Relaxed structures: Ti2NiAl3

Films of Ti2NiAl3 with (10-10) faces were cut to different thicknesses. Each has the bulk's composition, and bare surfaces. Indices refer to the conventional cell of the ordered crystal (P63/mmc). The in-plane lattice was held at the bulk's, and all atoms relaxed.

The (10-10) surface of Ti2NiAl3 (P63/mmc), 4.4 Å film, spin-polarized, relaxed in PBEsol:
12
Lattice="5.0997 0 0 0 7.7613 0 0 0 15.9661" pbc="T T F"
Al 2.55 1.94 6.453
Ti 0 0.541 6.824
Ti 0 3.34 6.824
Al 1.255 5.821 7.11
Al 3.845 5.821 7.11
Ni 2.55 0 7.983
Ni 2.55 3.881 7.983
Al 1.255 1.94 8.856
Al 3.845 1.94 8.856
Ti 0 4.421 9.142
Ti 0 7.221 9.142
Al 2.55 5.821 9.513

The (10-10) surface of Ti2NiAl3 (P63/mmc), 4.4 Å film, spin-polarized, relaxed in r2SCAN (doubtful):
12
Lattice="5.1211 0 0 0 7.8335 0 0 0 15.9661" pbc="T T F"
Al 2.561 1.958 6.433
Ti 0 0.541 6.757
Ti 0 3.376 6.757
Al 1.263 5.875 7.151
Al 3.858 5.875 7.151
Ni 2.561 0 7.983
Ni 2.561 3.917 7.983
Al 1.263 1.958 8.815
Al 3.858 1.958 8.815
Ti 0 4.458 9.209
Ti 0 7.292 9.209
Al 2.561 5.875 9.533

The (10-10) surface of Ti2NiAl3 (P63/mmc), 8.8 Å film, spin-polarized, relaxed in PBEsol:
24
Lattice="5.0997 0 0 0 7.7613 0 0 0 20.3825" pbc="T T F"
Al 2.55 1.94 6.39
Ti 0 0.558 6.791
Ti 0 3.322 6.791
Al 1.231 5.821 7.171
Al 3.869 5.821 7.171
Ni 2.55 3.902 7.894
Ni 2.55 7.74 7.894
Al 1.287 1.94 8.76
Al 3.813 1.94 8.76
Al 2.55 5.821 9.413
Ti 0 4.403 9.48
Ti 0 7.239 9.48
Ti 2.55 0.522 10.903
Ti 2.55 3.358 10.903
Al 0 1.94 10.969
Al 1.263 5.821 11.623
Al 3.837 5.821 11.623
Ni 0 0.021 12.489
Ni 0 3.86 12.489
Al 1.319 1.94 13.212
Al 3.781 1.94 13.212
Ti 2.55 4.439 13.591
Ti 2.55 7.203 13.591
Al 0 5.821 13.993

The (10-10) surface of Ti2NiAl3 (P63/mmc), 8.8 Å film, spin-polarized, relaxed in r2SCAN (doubtful):
24
Lattice="5.1211 0 0 0 7.8335 0 0 0 20.3825" pbc="T T F"
Al 2.561 1.958 6.399
Ti 0 0.569 6.757
Ti 0 3.348 6.757
Al 1.243 5.875 7.153
Al 3.878 5.875 7.153
Ni 2.561 3.943 7.927
Ni 2.561 7.808 7.927
Al 1.299 1.958 8.753
Al 3.822 1.958 8.753
Ti 0 4.429 9.435
Al 2.561 5.875 9.408
Ti 0 7.321 9.435
Ti 2.561 0.512 10.948
Ti 2.561 3.405 10.948
Al 0 1.958 10.975
Al 1.261 5.875 11.629
Al 3.86 5.875 11.629
Ni 0 0.026 12.455
Ni 0 3.891 12.455
Al 1.317 1.958 13.23
Al 3.804 1.958 13.23
Ti 2.561 4.486 13.625
Ti 2.561 7.264 13.625
Al 0 5.875 13.984

The (10-10) surface of Ti2NiAl3 (P63/mmc), 13.2 Å film, spin-polarized, relaxed in PBEsol:
36
Lattice="5.0997 0 0 0 7.7613 0 0 0 24.7989" pbc="T T F"
Al 2.55 1.94 6.382
Ti 0 0.559 6.769
Ti 0 3.322 6.769
Al 1.23 5.821 7.187
Al 3.87 5.821 7.187
Ni 2.55 3.903 7.912
Ni 2.55 7.739 7.912
Al 1.289 1.94 8.744
Al 3.811 1.94 8.744
Al 2.55 5.821 9.434
Ti 0 4.398 9.47
Ti 0 7.244 9.47
Ti 2.55 0.536 10.937
Al 0 1.94 10.936
Ti 2.55 3.344 10.937
Al 1.285 5.821 11.641
Al 3.814 5.821 11.641
Ni 0 0 12.399
Ni 0 3.881 12.399
Al 1.285 1.94 13.158
Al 3.814 1.94 13.158
Ti 2.55 4.417 13.862
Al 0 5.821 13.863
Ti 2.55 7.225 13.862
Ti 0 0.517 15.329
Ti 0 3.364 15.329
Al 2.55 1.94 15.365
Al 1.289 5.821 16.055
Al 3.811 5.821 16.055
Ni 2.55 0.022 16.887
Ni 2.55 3.858 16.887
Al 1.23 1.94 17.612
Al 3.87 1.94 17.612
Ti 0 4.439 18.03
Ti 0 7.203 18.03
Al 2.55 5.821 18.417

The (10-10) surface of Ti2NiAl3 (P63/mmc), 13.2 Å film, spin-polarized, relaxed in r2SCAN (doubtful):
36
Lattice="5.1211 0 0 0 7.8335 0 0 0 24.7989" pbc="T T F"
Al 2.561 1.958 6.381
Ti 0 0.568 6.743
Ti 0 3.349 6.743
Al 1.242 5.875 7.154
Al 3.879 5.875 7.154
Ni 2.561 3.943 7.92
Ni 2.561 7.807 7.92
Al 1.304 1.958 8.737
Al 3.817 1.958 8.737
Ti 0 4.426 9.438
Al 2.561 5.875 9.413
Ti 0 7.325 9.438
Ti 2.561 0.518 10.944
Al 0 1.958 10.937
Ti 2.561 3.399 10.944
Al 1.289 5.875 11.634
Al 3.833 5.875 11.634
Ni 0 0 12.399
Ni 0 3.917 12.399
Al 1.289 1.958 13.164
Al 3.833 1.958 13.164
Ti 2.561 4.435 13.855
Al 0 5.875 13.861
Ti 2.561 7.315 13.855
Ti 0 0.509 15.361
Al 2.561 1.958 15.386
Ti 0 3.408 15.361
Al 1.304 5.875 16.062
Al 3.817 5.875 16.062
Ni 2.561 0.027 16.879
Ni 2.561 3.89 16.879
Al 1.242 1.958 17.645
Al 3.879 1.958 17.645
Ti 0 4.485 18.056
Ti 0 7.266 18.056
Al 2.561 5.875 18.418
